Relaxed structures: NaLi2As

In NaLi2As, every As atom was replaced by P, Sb or Bi. Each began in the structure of NaLi2As, and the atoms and the lattice relaxed within its symmetry.

NaLi2As (R3m), relaxed in PBEsol (VASP):
{"group": "R3m", "cell": {"a": 4.381, "c": 14.895}, "sites": [["As", "3a", 0, 0, 0.198], ["Li", "3a", 0, 0, 0.5313], ["Li", "3a", 0, 0, 0.8139], ["Na", "3a", 0, 0, 0.9997]]}

NaLi2As (R3m), relaxed in SG4 (VASP):
{"group": "R3m", "cell": {"a": 4.381, "c": 14.848}, "sites": [["As", "3a", 0, 0, 0.8011], ["Li", "3a", 0, 0, 0.1874], ["Li", "3a", 0, 0, 0.4684], ["Na", "3a", 0, 0, 0.0003]]}

NaLi2As (R3m), relaxed in r2SCAN (VASP):
{"group": "R3m", "cell": {"a": 4.384, "c": 14.954}, "sites": [["As", "3a", 0, 0, 0.8028], ["Li", "3a", 0, 0, 0.1843], ["Li", "3a", 0, 0, 0.469], ["Na", "3a", 0, 0, 0.0011]]}

NaLi2As (R3m), relaxed in LDA (SIESTA):
{"group": "R3m", "cell": {"a": 4.34, "c": 14.443}, "sites": [["As", "3a", 0, 0, 0.8], ["Li", "3a", 0, 0, 0.1898], ["Li", "3a", 0, 0, 0.467], ["Na", "3a", 0, 0, 0.0003]]}

NaLi2P (R3m), relaxed in PBEsol (VASP):
{"group": "R3m", "cell": {"a": 4.251, "c": 14.678}, "sites": [["Li", "3a", 0, 0, 0.5313], ["Li", "3a", 0, 0, 0.8153], ["Na", "3a", 0, 0, 0.9999], ["P", "3a", 0, 0, 0.1962]]}

NaLi2P (R3m), relaxed in SG4 (VASP):
{"group": "R3m", "cell": {"a": 4.247, "c": 14.643}, "sites": [["Li", "3a", 0, 0, 0.5316], ["Li", "3a", 0, 0, 0.8144], ["Na", "3a", 0, 0, 0.9999], ["P", "3a", 0, 0, 0.1969]]}

NaLi2P (R3m), relaxed in LDA (SIESTA):
{"group": "R3m", "cell": {"a": 4.226, "c": 14.271}, "sites": [["Li", "3a", 0, 0, 0.5331], ["Li", "3a", 0, 0, 0.8114], ["Na", "3a", 0, 0, 0.9999], ["P", "3a", 0, 0, 0.1983]]}

NaLi2Sb (R3m), relaxed in PBEsol (VASP):
{"group": "R3m", "cell": {"a": 4.703, "c": 15.33}, "sites": [["Li", "3a", 0, 0, 0.5296], ["Li", "3a", 0, 0, 0.8116], ["Na", "3a", 0, 0, 0.999], ["Sb", "3a", 0, 0, 0.2026]]}

NaLi2Sb (R3m), relaxed in SG4 (VASP):
{"group": "R3m", "cell": {"a": 4.705, "c": 15.192}, "sites": [["Li", "3a", 0, 0, 0.1907], ["Li", "3a", 0, 0, 0.4706], ["Na", "3a", 0, 0, 0.0007], ["Sb", "3a", 0, 0, 0.7953]]}

NaLi2Sb (R3m), relaxed in LDA (SIESTA):
{"group": "R3m", "cell": {"a": 4.65, "c": 14.813}, "sites": [["Li", "3a", 0, 0, 0.1922], ["Li", "3a", 0, 0, 0.469], ["Na", "3a", 0, 0, 0.0011], ["Sb", "3a", 0, 0, 0.7949]]}

NaLi2Bi (R3m), relaxed in SG4 (VASP):
{"group": "R3m", "cell": {"a": 4.817, "c": 15.114}, "sites": [["Bi", "3a", 0, 0, 0.2101], ["Li", "3a", 0, 0, 0.5266], ["Li", "3a", 0, 0, 0.8055], ["Na", "3a", 0, 0, 0.0006]]}

NaLi2Bi (R3m), relaxed in r2SCAN (VASP):
{"group": "R3m", "cell": {"a": 4.821, "c": 15.603}, "sites": [["Bi", "3a", 0, 0, 0.797], ["Li", "3a", 0, 0, 0.1893], ["Li", "3a", 0, 0, 0.4694], ["Na", "3a", 0, 0, 0.0015]]}

NaLi2Bi (R3m), relaxed in LDA (SIESTA):
{"group": "R3m", "cell": {"a": 4.763, "c": 14.698}, "sites": [["Bi", "3a", 0, 0, 0.2108], ["Li", "3a", 0, 0, 0.5281], ["Li", "3a", 0, 0, 0.8038], ["Na", "3a", 0, 0, 0.0001]]}

NaLi2Sb (R3m), held on the lattice of NaLi2As, relaxed in PBEsol (VASP):
{"group": "R3m", "cell": {"a": 4.381, "c": 14.895}, "sites": [["Li", "3a", 0, 0, 0.1942], ["Li", "3a", 0, 0, 0.469], ["Na", "3a", 0, 0, 0], ["Sb", "3a", 0, 0, 0.794]]}

NaLi2Sb (R3m), held on the lattice of NaLi2As, relaxed in SG4 (VASP):
{"group": "R3m", "cell": {"a": 4.381, "c": 14.847}, "sites": [["Li", "3a", 0, 0, 0.5306], ["Li", "3a", 0, 0, 0.8043], ["Na", "3a", 0, 0, 0.0005], ["Sb", "3a", 0, 0, 0.2074]]}

NaLi2Sb (R3m), held on the lattice of NaLi2As, relaxed in r2SCAN (VASP):
{"group": "R3m", "cell": {"a": 4.383, "c": 14.959}, "sites": [["Li", "3a", 0, 0, 0.5313], ["Li", "3a", 0, 0, 0.8071], ["Na", "3a", 0, 0, 0.9993], ["Sb", "3a", 0, 0, 0.2051]]}

NaLi2Sb (R3m), held on the lattice of NaLi2As, relaxed in LDA (SIESTA):
{"group": "R3m", "cell": {"a": 4.34, "c": 14.447}, "sites": [["Li", "3a", 0, 0, 0.1979], ["Li", "3a", 0, 0, 0.4678], ["Na", "3a", 0, 0, 0.9997], ["Sb", "3a", 0, 0, 0.7918]]}
